Relaxed structures: MgLa2Zn4In3

In MgLa2Zn4In3, one In atom in 9 (4-fold site) was replaced by Ge, Hg or Pb. All runs used one cell of 30 atoms, in which the atoms and the lattice relaxed.

MgLa2Zn4In3 (C222), relaxed in HSE06:
{"group": "C222", "cell": {"a": 6.367, "b": 6.377, "c": 11.395}, "sites": [["In", "2b", 0, 0.5, 0], ["In", "4k", 0.25, 0.25, 0.3669], ["La", "4k", 0.25, 0.25, 0.7416], ["Mg", "2a", 0, 0, 0], ["Zn", "2c", 0, 0.5, 0.5], ["Zn", "2d", 0, 0, 0.5], ["Zn", "4k", 0.25, 0.25, 0.1383]]}

Ge substituting for In (4-fold site) in MgLa2Zn4In3 (C222), 1 in 9, relaxed in r2SCAN:
{"group": "C222", "cell": {"a": 6.326, "b": 19.004, "c": 11.22}, "sites": [["Ge", "2a", 0, 0, 0], ["In", "4g", 0, 0.3339, 0], ["In", "4k", 0.25, 0.25, 0.6281], ["In", "8l", 0.2494, 0.0821, 0.3645], ["La", "4k", 0.25, 0.25, 0.2596], ["La", "8l", 0.2491, 0.4165, 0.746], ["Mg", "2b", 0, 0.5, 0], ["Mg", "4g", 0, 0.1683, 0], ["Zn", "2c", 0, 0.5, 0.5], ["Zn", "2d", 0, 0, 0.5], ["Zn", "4h", 0, 0.1638, 0.5], ["Zn", "4h", 0, 0.3364, 0.5], ["Zn", "4k", 0.25, 0.25, 0.8596], ["Zn", "8l", 0.2405, 0.0806, 0.1325]]}

Ge substituting for In (4-fold site) in MgLa2Zn4In3 (C222), 1 in 9, relaxed in PBEsol:
{"group": "C222", "cell": {"a": 6.263, "b": 18.812, "c": 11.114}, "sites": [["Ge", "2a", 0, 0, 0], ["In", "4g", 0, 0.3338, 0], ["In", "4k", 0.25, 0.25, 0.6278], ["In", "8l", 0.2496, 0.082, 0.3639], ["La", "4k", 0.25, 0.25, 0.2603], ["La", "8l", 0.2491, 0.4164, 0.7457], ["Mg", "2b", 0, 0.5, 0], ["Mg", "4g", 0, 0.1683, 0], ["Zn", "2c", 0, 0.5, 0.5], ["Zn", "2d", 0, 0, 0.5], ["Zn", "4h", 0, 0.1635, 0.5], ["Zn", "4h", 0, 0.3368, 0.5], ["Zn", "4k", 0.25, 0.25, 0.8589], ["Zn", "8l", 0.2403, 0.0806, 0.1327]]}

Ge substituting for In (4-fold site) in MgLa2Zn4In3 (C222), 1 in 9, relaxed in HSE06:
{"group": "C222", "cell": {"a": 6.341, "b": 19.046, "c": 11.327}, "sites": [["Ge", "2a", 0, 0, 0], ["In", "4g", 0, 0.3339, 0], ["In", "4k", 0.25, 0.25, 0.6295], ["In", "8l", 0.2495, 0.0821, 0.3634], ["La", "4k", 0.25, 0.25, 0.2589], ["La", "8l", 0.2489, 0.4165, 0.7464], ["Mg", "2b", 0, 0.5, 0], ["Mg", "4g", 0, 0.1681, 0], ["Zn", "2c", 0, 0.5, 0.5], ["Zn", "2d", 0, 0, 0.5], ["Zn", "4h", 0, 0.164, 0.5], ["Zn", "4h", 0, 0.3363, 0.5], ["Zn", "4k", 0.25, 0.25, 0.8593], ["Zn", "8l", 0.2407, 0.0806, 0.133]]}

Hg substituting for In (4-fold site) in MgLa2Zn4In3 (C222), 1 in 9, relaxed in r2SCAN:
{"group": "C222", "cell": {"a": 6.351, "b": 19.018, "c": 11.299}, "sites": [["Hg", "2a", 0, 0, 0], ["In", "4g", 0, 0.3336, 0], ["In", "4k", 0.25, 0.25, 0.6331], ["In", "8l", 0.2496, 0.4164, 0.368], ["La", "4k", 0.25, 0.25, 0.2577], ["La", "8l", 0.2493, 0.0831, 0.7419], ["Mg", "2b", 0, 0.5, 0], ["Mg", "4g", 0, 0.165, 0], ["Zn", "2c", 0, 0.5, 0.5], ["Zn", "2d", 0, 0, 0.5], ["Zn", "4h", 0, 0.1671, 0.5], ["Zn", "4h", 0, 0.3327, 0.5], ["Zn", "4k", 0.25, 0.25, 0.8629], ["Zn", "8l", 0.248, 0.0821, 0.1379]]}

Hg substituting for In (4-fold site) in MgLa2Zn4In3 (C222), 1 in 9, relaxed in PBEsol:
{"group": "C222", "cell": {"a": 6.283, "b": 18.82, "c": 11.2}, "sites": [["Hg", "2a", 0, 0, 0], ["In", "4g", 0, 0.3337, 0], ["In", "4k", 0.25, 0.25, 0.6339], ["In", "8l", 0.2496, 0.4163, 0.3679], ["La", "4k", 0.25, 0.25, 0.2581], ["La", "8l", 0.2493, 0.0831, 0.741], ["Mg", "2b", 0, 0.5, 0], ["Mg", "4g", 0, 0.1648, 0], ["Zn", "2c", 0, 0.5, 0.5], ["Zn", "2d", 0, 0, 0.5], ["Zn", "4h", 0, 0.1673, 0.5], ["Zn", "4h", 0, 0.3324, 0.5], ["Zn", "4k", 0.25, 0.25, 0.8629], ["Zn", "8l", 0.248, 0.0819, 0.1386]]}

Hg substituting for In (4-fold site) in MgLa2Zn4In3 (C222), 1 in 9, relaxed in HSE06:
{"group": "C222", "cell": {"a": 6.366, "b": 19.078, "c": 11.407}, "sites": [["Hg", "2a", 0, 0, 0], ["In", "4g", 0, 0.3336, 0], ["In", "4k", 0.25, 0.25, 0.6341], ["In", "8l", 0.2497, 0.4165, 0.3668], ["La", "4k", 0.25, 0.25, 0.2578], ["La", "8l", 0.2496, 0.0832, 0.7416], ["Mg", "2b", 0, 0.5, 0], ["Mg", "4g", 0, 0.1651, 0], ["Zn", "2c", 0, 0.5, 0.5], ["Zn", "2d", 0, 0, 0.5], ["Zn", "4h", 0, 0.167, 0.5], ["Zn", "4h", 0, 0.3328, 0.5], ["Zn", "4k", 0.25, 0.25, 0.8624], ["Zn", "8l", 0.2475, 0.0819, 0.1382]]}

Pb substituting for In (4-fold site) in MgLa2Zn4In3 (C222), 1 in 9, relaxed in r2SCAN:
{"group": "C222", "cell": {"a": 6.367, "b": 19.09, "c": 11.309}, "sites": [["In", "4g", 0, 0.3327, 0], ["In", "4k", 0.25, 0.25, 0.6312], ["In", "8l", 0.2492, 0.0831, 0.3695], ["La", "4k", 0.25, 0.25, 0.2603], ["La", "8l", 0.2494, 0.4165, 0.7395], ["Mg", "2b", 0, 0.5, 0], ["Mg", "4g", 0, 0.168, 0], ["Pb", "2a", 0, 0, 0], ["Zn", "2c", 0, 0.5, 0.5], ["Zn", "2d", 0, 0, 0.5], ["Zn", "4h", 0, 0.1669, 0.5], ["Zn", "4h", 0, 0.3334, 0.5], ["Zn", "4k", 0.25, 0.25, 0.8606], ["Zn", "8l", 0.2427, 0.4142, 0.1407]]}

Pb substituting for In (4-fold site) in MgLa2Zn4In3 (C222), 1 in 9, relaxed in PBEsol:
{"group": "C222", "cell": {"a": 6.305, "b": 18.899, "c": 11.203}, "sites": [["In", "4g", 0, 0.3326, 0], ["In", "4k", 0.25, 0.25, 0.6314], ["In", "8l", 0.2492, 0.0831, 0.3694], ["La", "4k", 0.25, 0.25, 0.2608], ["La", "8l", 0.2494, 0.4165, 0.739], ["Mg", "2b", 0, 0.5, 0], ["Mg", "4g", 0, 0.1679, 0], ["Pb", "2a", 0, 0, 0], ["Zn", "2c", 0, 0.5, 0.5], ["Zn", "2d", 0, 0, 0.5], ["Zn", "4h", 0, 0.1669, 0.5], ["Zn", "4h", 0, 0.3334, 0.5], ["Zn", "4k", 0.25, 0.25, 0.8602], ["Zn", "8l", 0.2425, 0.4141, 0.1411]]}

Pb substituting for In (4-fold site) in MgLa2Zn4In3 (C222), 1 in 9, relaxed in HSE06:
{"group": "C222", "cell": {"a": 6.381, "b": 19.125, "c": 11.419}, "sites": [["In", "4g", 0, 0.3328, 0], ["In", "4k", 0.25, 0.25, 0.6321], ["In", "8l", 0.2492, 0.0831, 0.3682], ["La", "4k", 0.25, 0.25, 0.2599], ["La", "8l", 0.2494, 0.4165, 0.7402], ["Mg", "2b", 0, 0.5, 0], ["Mg", "4g", 0, 0.168, 0], ["Pb", "2a", 0, 0, 0], ["Zn", "2c", 0, 0.5, 0.5], ["Zn", "2d", 0, 0, 0.5], ["Zn", "4h", 0, 0.1667, 0.5], ["Zn", "4h", 0, 0.3336, 0.5], ["Zn", "4k", 0.25, 0.25, 0.86], ["Zn", "8l", 0.2431, 0.4144, 0.1409]]}
